Relaxed structures: Ca2CdAuZn4

In Ca2CdAuZn4, every Ca atom was replaced by Mg, Sr or Ba. Each began in the structure of Ca2CdAuZn4, and the atoms and the lattice relaxed within its symmetry.

Ba2CdAuZn4 (Pm), held on the lattice of Ca2CdAuZn4, relaxed in r2SCAN (VASP):
{"group": "Pm", "cell": {"a": 4.624, "b": 6.759, "c": 5.646, "beta": 114.15}, "sites": [["Au", "1a", 0.7902, 0, 0.5803], ["Ba", "1a", 0.0819, 0, 0.1639], ["Ba", "1b", 0.9162, 0.5, 0.8323], ["Cd", "1b", 0.2121, 0.5, 0.4242], ["Zn", "2c", 0.3753, 0.1823, 0.7505], ["Zn", "2c", 0.6245, 0.3141, 0.2492]]}
